Relaxed structures: La2Ag3GaAl4

In La2Ag3GaAl4, one Ga atom in 4 was replaced by Ge, Cd or Pb. All runs used one cell of 40 atoms, in which the atoms and the lattice relaxed.

La2Ag3GaAl4 (P-4m2), relaxed in r2SCAN:
{"group": "P-4m2", "cell": {"a": 4.42, "c": 10.806}, "sites": [["Ag", "1a", 0, 0, 0], ["Ag", "2g", 0, 0.5, 0.6308], ["Al", "1c", 0.5, 0.5, 0.5], ["Al", "1d", 0, 0, 0.5], ["Al", "2g", 0, 0.5, 0.8667], ["Ga", "1b", 0.5, 0.5, 0], ["La", "2g", 0, 0.5, 0.2466]]}

La2Ag3GaAl4 (P-4m2), relaxed in PBEsol:
{"group": "P-4m2", "cell": {"a": 4.383, "c": 10.697}, "sites": [["Ag", "1a", 0, 0, 0], ["Ag", "2g", 0, 0.5, 0.6305], ["Al", "1c", 0.5, 0.5, 0.5], ["Al", "1d", 0, 0, 0.5], ["Al", "2g", 0, 0.5, 0.8656], ["Ga", "1b", 0.5, 0.5, 0], ["La", "2g", 0, 0.5, 0.247]]}

La2Ag3GaAl4 (P-4m2), relaxed in HSE06:
{"group": "P-4m2", "cell": {"a": 4.426, "c": 10.824}, "sites": [["Ag", "1a", 0, 0, 0], ["Ag", "2g", 0, 0.5, 0.6302], ["Al", "1c", 0.5, 0.5, 0.5], ["Al", "1d", 0, 0, 0.5], ["Al", "2g", 0, 0.5, 0.8654], ["Ga", "1b", 0.5, 0.5, 0], ["La", "2g", 0, 0.5, 0.2472]]}

Ge substituting for Ga in La2Ag3GaAl4 (P-4m2), 1 in 4, relaxed in r2SCAN:
{"group": "I-4m2", "cell": {"a": 8.831, "c": 21.637}, "sites": [["Ag", "8g", 0.2469, 0.2469, 0.5], ["Ag", "8i", 0, 0.2496, 0.6852], ["Ag", "8i", 0, 0.2497, 0.1837], ["Al", "2c", 0, 0.5, 0.25], ["Al", "2d", 0, 0.5, 0.75], ["Al", "4e", 0, 0, 0.2494], ["Al", "8h", 0.2491, 0.2509, 0.25], ["Al", "8i", 0, 0.2493, 0.5678], ["Al", "8i", 0, 0.252, 0.066], ["Ga", "2b", 0, 0, 0.5], ["Ga", "4f", 0, 0.5, 0.5016], ["Ge", "2a", 0, 0, 0], ["La", "8i", 0, 0.2497, 0.3762], ["La", "8i", 0, 0.2502, 0.8763]]}

Ge substituting for Ga in La2Ag3GaAl4 (P-4m2), 1 in 4, relaxed in PBEsol:
{"group": "I-4m2", "cell": {"a": 8.761, "c": 21.41}, "sites": [["Ag", "8g", 0.2475, 0.2475, 0.5], ["Ag", "8i", 0, 0.2497, 0.184], ["Ag", "8i", 0, 0.2497, 0.6854], ["Al", "2c", 0, 0.5, 0.25], ["Al", "2d", 0, 0.5, 0.75], ["Al", "4e", 0, 0, 0.2495], ["Al", "8h", 0.2493, 0.2507, 0.25], ["Al", "8i", 0, 0.2492, 0.5682], ["Al", "8i", 0, 0.2523, 0.0667], ["Ga", "2b", 0, 0, 0.5], ["Ga", "4f", 0, 0.5, 0.5016], ["Ge", "2a", 0, 0, 0], ["La", "8i", 0, 0.2497, 0.376], ["La", "8i", 0, 0.2499, 0.8762]]}

Ge substituting for Ga in La2Ag3GaAl4 (P-4m2), 1 in 4, relaxed in HSE06:
{"group": "I-4m2", "cell": {"a": 8.841, "c": 21.679}, "sites": [["Ag", "8g", 0.247, 0.247, 0.5], ["Ag", "8i", 0, 0.2496, 0.6855], ["Ag", "8i", 0, 0.2496, 0.1839], ["Al", "2c", 0, 0.5, 0.25], ["Al", "2d", 0, 0.5, 0.75], ["Al", "4e", 0, 0, 0.2494], ["Al", "8h", 0.2491, 0.2509, 0.25], ["Al", "8i", 0, 0.2491, 0.5684], ["Al", "8i", 0, 0.2516, 0.0666], ["Ga", "2b", 0, 0, 0.5], ["Ga", "4f", 0, 0.5, 0.5017], ["Ge", "2a", 0, 0, 0], ["La", "8i", 0, 0.2497, 0.3759], ["La", "8i", 0, 0.2502, 0.8761]]}

Cd substituting for Ga in La2Ag3GaAl4 (P-4m2), 1 in 4, relaxed in r2SCAN:
{"group": "I-4m2", "cell": {"a": 8.867, "c": 21.637}, "sites": [["Ag", "8g", 0.2476, 0.2476, 0], ["Ag", "8i", 0, 0.2503, 0.6841], ["Ag", "8i", 0, 0.2506, 0.1862], ["Al", "2c", 0, 0.5, 0.25], ["Al", "2d", 0, 0.5, 0.75], ["Al", "4e", 0, 0, 0.2504], ["Al", "8h", 0.2489, 0.2511, 0.75], ["Al", "8i", 0, 0.2508, 0.5657], ["Al", "8i", 0, 0.2554, 0.0689], ["Cd", "2a", 0, 0, 0], ["Ga", "2b", 0, 0, 0.5], ["Ga", "4f", 0, 0.5, 0.0008], ["La", "8i", 0, 0.2483, 0.3767], ["La", "8i", 0, 0.2517, 0.8753]]}

Cd substituting for Ga in La2Ag3GaAl4 (P-4m2), 1 in 4, relaxed in PBEsol:
{"group": "I-4m2", "cell": {"a": 8.797, "c": 21.39}, "sites": [["Ag", "8g", 0.2481, 0.2481, 0], ["Ag", "8i", 0, 0.2502, 0.6845], ["Ag", "8i", 0, 0.2504, 0.1862], ["Al", "2c", 0, 0.5, 0.25], ["Al", "2d", 0, 0.5, 0.75], ["Al", "4e", 0, 0, 0.2504], ["Al", "8h", 0.2492, 0.2508, 0.75], ["Al", "8i", 0, 0.2507, 0.5663], ["Al", "8i", 0, 0.2548, 0.069], ["Cd", "2a", 0, 0, 0], ["Ga", "2b", 0, 0, 0.5], ["Ga", "4f", 0, 0.5, 0.0006], ["La", "8i", 0, 0.2485, 0.3766], ["La", "8i", 0, 0.2518, 0.8752]]}

Cd substituting for Ga in La2Ag3GaAl4 (P-4m2), 1 in 4, relaxed in HSE06:
{"group": "I-4m2", "cell": {"a": 8.875, "c": 21.705}, "sites": [["Ag", "8g", 0.2479, 0.2479, 0], ["Ag", "8i", 0, 0.2503, 0.6843], ["Ag", "8i", 0, 0.2505, 0.1864], ["Al", "2c", 0, 0.5, 0.25], ["Al", "2d", 0, 0.5, 0.75], ["Al", "4e", 0, 0, 0.2505], ["Al", "8h", 0.2488, 0.2512, 0.75], ["Al", "8i", 0, 0.2509, 0.5665], ["Al", "8i", 0, 0.255, 0.0696], ["Cd", "2a", 0, 0, 0], ["Ga", "2b", 0, 0, 0.5], ["Ga", "4f", 0, 0.5, 0.001], ["La", "8i", 0, 0.2486, 0.3764], ["La", "8i", 0, 0.2516, 0.875]]}

Pb substituting for Ga in La2Ag3GaAl4 (P-4m2), 1 in 4, relaxed in r2SCAN:
{"group": "I-4m2", "cell": {"a": 8.871, "c": 21.724}, "sites": [["Ag", "8g", 0.2469, 0.2469, 0.5], ["Ag", "8i", 0, 0.2501, 0.1858], ["Ag", "8i", 0, 0.2502, 0.6852], ["Al", "2c", 0, 0.5, 0.25], ["Al", "2d", 0, 0.5, 0.75], ["Al", "4e", 0, 0, 0.2497], ["Al", "8h", 0.2496, 0.2504, 0.75], ["Al", "8i", 0, 0.2496, 0.5677], ["Al", "8i", 0, 0.2659, 0.0698], ["Ga", "2b", 0, 0, 0.5], ["Ga", "4f", 0, 0.5, 0.5027], ["La", "8i", 0, 0.2463, 0.3749], ["La", "8i", 0, 0.2514, 0.8743], ["Pb", "2a", 0, 0, 0]]}

Pb substituting for Ga in La2Ag3GaAl4 (P-4m2), 1 in 4, relaxed in PBEsol:
{"group": "I-4m2", "cell": {"a": 8.801, "c": 21.485}, "sites": [["Ag", "8g", 0.2471, 0.2471, 0.5], ["Ag", "8i", 0, 0.2499, 0.1861], ["Ag", "8i", 0, 0.2502, 0.6855], ["Al", "2c", 0, 0.5, 0.25], ["Al", "2d", 0, 0.5, 0.75], ["Al", "4e", 0, 0, 0.2498], ["Al", "8h", 0.2496, 0.2504, 0.75], ["Al", "8i", 0, 0.2492, 0.5682], ["Al", "8i", 0, 0.2665, 0.0702], ["Ga", "2b", 0, 0, 0.5], ["Ga", "4f", 0, 0.5, 0.5032], ["La", "8i", 0, 0.2463, 0.3746], ["La", "8i", 0, 0.2512, 0.8741], ["Pb", "2a", 0, 0, 0]]}

Pb substituting for Ga in La2Ag3GaAl4 (P-4m2), 1 in 4, relaxed in HSE06:
{"group": "I-4m2", "cell": {"a": 8.882, "c": 21.757}, "sites": [["Ag", "8g", 0.2469, 0.2469, 0.5], ["Ag", "8i", 0, 0.25, 0.186], ["Ag", "8i", 0, 0.2502, 0.6855], ["Al", "2c", 0, 0.5, 0.25], ["Al", "2d", 0, 0.5, 0.75], ["Al", "4e", 0, 0, 0.2497], ["Al", "8h", 0.2497, 0.2503, 0.75], ["Al", "8i", 0, 0.2495, 0.5684], ["Al", "8i", 0, 0.2654, 0.0703], ["Ga", "2b", 0, 0, 0.5], ["Ga", "4f", 0, 0.5, 0.5028], ["La", "8i", 0, 0.2466, 0.3746], ["La", "8i", 0, 0.2513, 0.8741], ["Pb", "2a", 0, 0, 0]]}
